Computed properties of MnNiGaSn (F-43m)

The starting structure is that of Ni2MnSn (Fm-3m), with 1/2 of the Ni replaced by Ga in one ordered arrangement.

How was it computed?
We optimised the atoms and lattice with plane-wave PBE in GPAW, keeping the symmetry. We then ran MS2 (VASP) on the result. For comparison we relaxed it with the machine-learned potential PET-OMat-S.

Computing times, on virtual CPUs of a shared server
Method | k-points | One run
PBE (GPAW) | 11×11×11 | 2.8 min on 2 CPUs
MS2 (VASP) | 11×11×11 | not given
PET-OMat-S | n/a | under 1 s on 1 CPU
One run is the wall time to compute the 4-atom cell from scratch, at fixed geometry with those k-points, plus any analysis of its bands, orbitals and charges, which differs between methods.

A machine-learned potential finds that this structure, once disturbed, distorts and gains at least 186 meV per atom. The density of states is a broadened average over interpolated bands, and can be 20% or more from the value at the Fermi level itself. The formation energy's elemental references include antiferromagnetic fcc Mn. Bulk MnNiGaSn was computed with parallel spins. At its relaxed geometry under PBE, the lower of two antiparallel starts ends about 30 meV per magnetic atom higher, and no other order was tried.

Where are the atoms?
{"space_group": "F-43m (No. 216)", "abc_angstrom": [6.376, 6.376, 6.376], "angles": [90, 90, 90], "sites": [["Mn", "4a", 0, 0, 0], ["Ni", "4d", 0.25, 0.25, 0.75], ["Ga", "4c", 0.25, 0.25, 0.25], ["Sn", "4b", 0, 0, 0.5]]}

What does the calculation predict?
Property | Method and value
Formation energy (eV/atom) | PBE gives 0.168, PET-OMat-S gives 0.132
Spin moment per atom (μB) | PBE gives 0.95, MS2 gives 1.00
Volume per atom (Å³) | PBE gives 16.20, PET-OMat-S gives 16.17
Density of states at E_F (states/eV per atom) | PBE gives 0.49, MS2 gives 0.37

It has no band gap in PBE, and the states at the Fermi level are mainly Mn d and Ni d.

What is known of its stability?
At 0 K, PET-OMat-S finds it unstable against strain. In PBE it is unstable against its elements.